Relaxed structures: RuGaF6

One point defect at a time was put into RuGaF6: F vacancy; Ru vacancy; Cu interstitial. The perfect cell has 32 atoms. Its lattice was held, and the atoms relaxed.

RuGaF6 (R-3), spin-polarized, relaxed in PBEsol:
{"group": "R-3", "cell": {"a": 4.977, "c": 13.422}, "sites": [["F", "18f", 0.0069, 0.6418, 0.7475], ["Ga", "3a", 0, 0, 0], ["Ru", "3b", 0, 0, 0.5]]}

RuGaF6 (R-3), spin-polarized, relaxed in r2SCAN+rVV10:
{"group": "R-3", "cell": {"a": 4.878, "c": 13.419}, "sites": [["F", "18f", 0.0103, 0.3224, 0.0807], ["Ga", "3a", 0, 0, 0], ["Ru", "3b", 0, 0, 0.5]]}

A neutral F vacancy in RuGaF6 (R-3), 32-atom cell, spin-polarized, relaxed in r2SCAN:
31
Lattice="0 -5.7214 -4.4742 4.9549 2.8607 -4.4742 4.9549 -2.8607 4.4742" pbc="T T T"
F 4.153 -4.522 -5.557
F 6.73 -2.847 -5.584
F 3.998 -1.345 -5.575
Ga 7.386 -1.446 -4.485
Ga 5.114 -5.548 -4.319
F 3.475 -5.856 -3.485
F 8.357 -5.854 -3.39
F 0.676 -4.354 -3.409
F 3.284 -2.68 -3.382
F 8.256 -2.724 -3.399
F 5.849 -1.456 -3.411
F 5.811 1.551 -3.399
F 5.944 -4.32 -3.337
F 3.187 -0.085 -3.326
Ru 9.88 -2.864 -2.252
Ru 4.899 -2.728 -2.156
Ru 2.479 1.403 -2.225
F 4.093 -7.306 -1.11
F 6.726 -5.702 -1.085
F 3.977 -4.157 -1.072
F 1.596 -2.997 -1.107
F 9.184 -1.383 -1.086
F 6.444 0.003 -1.143
F 1.55 0.065 -1.083
F 6.575 -2.939 -1.008
Ga 7.397 -4.281 -0.012
Ga 9.899 -0.016 -0.007
F 3.169 -2.88 1.027
F 5.84 -4.377 1.077
F 5.786 -1.323 1.062
Ru 2.481 -1.454 2.208

A neutral F vacancy in RuGaF6 (R-3), 32-atom cell, spin-polarized, relaxed in PBEsol:
31
Lattice="0 -5.7474 -4.4741 4.9774 2.8737 -4.4741 4.9774 -2.8737 4.4741" pbc="T T T"
F 4.15 -4.552 -5.566
F 6.778 -2.858 -5.58
F 4.014 -1.334 -5.565
Ga 7.427 -1.45 -4.481
Ga 5.118 -5.587 -4.333
F 3.474 -5.898 -3.478
F 8.383 -5.896 -3.398
F 0.665 -4.35 -3.405
F 3.364 -2.697 -3.368
F 8.301 -2.731 -3.398
F 5.87 -1.483 -3.371
F 5.847 1.566 -3.396
F 5.916 -4.313 -3.348
F 3.183 -0.087 -3.331
Ru 9.928 -2.88 -2.25
Ru 4.942 -2.761 -2.165
Ru 2.487 1.407 -2.231
F 4.101 -7.346 -1.113
F 6.775 -5.729 -1.086
F 4.027 -4.144 -1.082
F 1.6 -3.023 -1.102
F 9.242 -1.416 -1.09
F 6.487 0.031 -1.143
F 1.561 0.083 -1.08
F 6.554 -2.947 -1.01
Ga 7.437 -4.307 -0.009
Ga 9.943 -0.016 -0.008
F 3.177 -2.885 1.022
F 5.879 -4.422 1.071
F 5.819 -1.321 1.06
Ru 2.492 -1.458 2.208

A neutral F vacancy in RuGaF6 (R-3), 32-atom cell, spin-polarized, relaxed in r2SCAN+rVV10:
31
Lattice="0 -5.6332 -4.473 4.8785 2.8166 -4.473 4.8785 -2.8166 4.473" pbc="T T T"
F 4.109 -4.417 -5.561
F 6.578 -2.803 -5.577
F 3.96 -1.367 -5.573
Ga 7.271 -1.425 -4.48
Ga 5.032 -5.467 -4.323
F 3.389 -5.72 -3.482
F 8.207 -5.725 -3.393
F 0.716 -4.288 -3.407
F 3.213 -2.682 -3.382
F 8.112 -2.719 -3.399
F 5.737 -1.396 -3.406
F 5.696 1.489 -3.398
F 5.872 -4.251 -3.333
F 3.18 -0.089 -3.329
Ru 9.732 -2.82 -2.25
Ru 2.437 1.38 -2.228
Ru 4.817 -2.681 -2.149
F 4.054 -7.151 -1.107
F 6.575 -5.615 -1.085
F 3.937 -4.133 -1.074
F 1.599 -2.911 -1.102
F 8.999 -1.36 -1.088
F 1.547 0.02 -1.085
F 6.369 -0.029 -1.135
F 6.497 -2.858 -1.013
Ga 7.284 -4.219 -0.014
Ga 9.747 -0.014 -0.008
F 3.164 -2.832 1.023
F 5.731 -4.269 1.076
F 5.664 -1.338 1.062
Ru 2.441 -1.429 2.209

A neutral Ru vacancy in RuGaF6 (R-3), 32-atom cell, spin-polarized, relaxed in PBEsol:
{"group": "R-3", "cell": {"a": 9.955, "c": 13.422}, "sites": [["F", "18f", 0.0036, 0.3273, 0.7599], ["F", "18f", 0.0098, 0.8346, 0.7499], ["F", "18f", 0.0179, 0.1671, 0.9213], ["F", "18f", 0.0187, 0.825, 0.4056], ["Ga", "3a", 0, 0, 0], ["Ga", "9e", 0, 0.5, 0], ["Ru", "9d", 0, 0.5, 0.5]]}

A neutral Ru vacancy in RuGaF6 (R-3), 32-atom cell, spin-polarized, relaxed in r2SCAN+rVV10:
{"group": "R-3", "cell": {"a": 9.757, "c": 13.419}, "sites": [["F", "18f", 0.0014, 0.3381, 0.4262], ["F", "18f", 0.0051, 0.8364, 0.7511], ["F", "18f", 0.0122, 0.8197, 0.4045], ["F", "18f", 0.0123, 0.1657, 0.9215], ["Ga", "3a", 0, 0, 0], ["Ga", "9e", 0, 0.5, 0], ["Ru", "9d", 0, 0.5, 0.5]]}

A neutral Cu interstitial in RuGaF6 (R-3), 32-atom cell, spin-polarized, relaxed in r2SCAN:
{"group": "R3", "cell": {"a": 9.91, "c": 13.422}, "sites": [["Cu", "3a", 0, 0, 0.7035], ["F", "9b", 0.0017, 0.1656, 0.2586], ["F", "9b", 0.0086, 0.687, 0.2588], ["F", "9b", 0.0102, 0.3396, 0.4204], ["F", "9b", 0.0111, 0.8414, 0.4248], ["F", "9b", 0.0129, 0.1622, 0.9218], ["F", "9b", 0.1524, 0.6822, 0.4198], ["F", "9b", 0.1587, 0.153, 0.0838], ["F", "9b", 0.1654, 0.482, 0.2613], ["Ga", "3a", 0, 0, 0.0034], ["Ga", "9b", 0.0193, 0.5047, 0.0057], ["Ru", "3a", 0, 0, 0.5117], ["Ru", "9b", 0.1666, 0.8273, 0.8384]]}

A neutral Cu interstitial in RuGaF6 (R-3), 32-atom cell, spin-polarized, relaxed in PBEsol:
{"group": "R3", "cell": {"a": 9.955, "c": 13.422}, "sites": [["Cu", "3a", 0, 0, 0.1954], ["F", "9b", 0.0075, 0.6878, 0.7498], ["F", "9b", 0.0118, 0.3425, 0.9117], ["F", "9b", 0.0128, 0.8438, 0.9168], ["F", "9b", 0.0145, 0.1635, 0.4131], ["F", "9b", 0.151, 0.679, 0.9107], ["F", "9b", 0.1605, 0.1529, 0.5754], ["F", "9b", 0.1668, 0.4994, 0.4164], ["F", "9b", 0.1674, 0.4838, 0.7513], ["Ga", "3a", 0, 0, 0.4951], ["Ga", "9b", 0.0185, 0.504, 0.4966], ["Ru", "3a", 0, 0, 0.0029], ["Ru", "9b", 0.1662, 0.8277, 0.3296]]}

A neutral Cu interstitial in RuGaF6 (R-3), 32-atom cell, spin-polarized, relaxed in r2SCAN+rVV10:
{"group": "R3", "cell": {"a": 9.757, "c": 13.419}, "sites": [["Cu", "3a", 0, 0, 0.699], ["F", "9b", 0.002, 0.1612, 0.258], ["F", "9b", 0.0052, 0.3355, 0.4203], ["F", "9b", 0.0057, 0.8372, 0.4241], ["F", "9b", 0.0065, 0.657, 0.926], ["F", "9b", 0.0091, 0.1627, 0.9223], ["F", "9b", 0.156, 0.6854, 0.4218], ["F", "9b", 0.1584, 0.1578, 0.0839], ["F", "9b", 0.1598, 0.4811, 0.2608], ["Ga", "3a", 0, 0, 0.0035], ["Ga", "9b", 0.0205, 0.5045, 0.0058], ["Ru", "3a", 0, 0, 0.5113], ["Ru", "9b", 0.1659, 0.8263, 0.8387]]}
